Computed properties of CaScMg4Cu4 (P-1)

This crystal was derived from CaMg2Cu2 (C2/m) by replacing 50% of the Ca by Sc in an ordered pattern.

The geometry is from PBEsol (420 eV cutoff) under symmetry constraints. Values from the hybrid HSE06, the machine-learned potential MACE-MPA-0 and the hybrid HSE12s follow a separate relaxation.

Computing times, on virtual CPUs of a shared AMD EPYC server
Method | k-points | One run
PBEsol | 6×5×5 | 69 s on 1 CPU
r2SCAN | 6×5×5 | 70 s on 1 CPU
HSE12s | 6×5×5 | 86 s on 6 CPUs
HSE06 | 6×5×5 | 83 s on 6 CPUs
MACE-MPA-0 | n/a | under 1 s on 1 CPU
One run is the wall time to compute the 10-atom cell from scratch, at fixed geometry with those k-points, plus any analysis of its bands, orbitals and charges, which differs between methods.

PBEsol: This metal's shear constants change too much with the k-mesh or smearing to give. HSE06 tends to make a metal's bands too wide and its moments too large, so a GGA is often nearer to measurement. HSE12s tends to make a metal's bands too wide and its moments too large, so a GGA is often nearer to measurement. HSE12s is a refit of the screened hybrid HSE06, with more exact exchange of half the range. The density of states is a broadened average over interpolated bands, and can be 20% or more from the value at the Fermi level itself.

{"space_group": "P-1 (No. 2)", "abc_angstrom": [5.306, 6.494, 6.496], "angles": [105.91, 113.06, 92.83], "sites": [["Mg", "2i", 0.3026, 0.0327, 0.6125], ["Mg", "2i", 0.3036, 0.5405, 0.1194], ["Sc", "1a", 0, 0, 0], ["Ca", "1g", 0, 0.5, 0.5], ["Cu", "2i", 0.4255, 0.2999, 0.4021], ["Cu", "2i", 0.5564, 0.1922, 0.077]]}

At 0 K, PBEsol finds no imaginary vibration at the zone centre.

Formation energy (eV/atom): PBEsol gives −0.047, HSE06 gives −0.056, MACE-MPA-0 gives −0.065
Volume per atom (Å³): PBEsol gives 19.49, HSE06 gives 20.38, MACE-MPA-0 gives 20.25, HSE12s gives 20.57
Bulk modulus (GPa): PBEsol gives 56, HSE06 gives 51, MACE-MPA-0 gives 48
Density of states within 0.4 eV of E_F (states/eV per atom): PBEsol gives 0.56, HSE06 gives 0.45, HSE12s gives 0.47

It has no band gap in PBEsol. It has none in HSE12s or HSE06 either.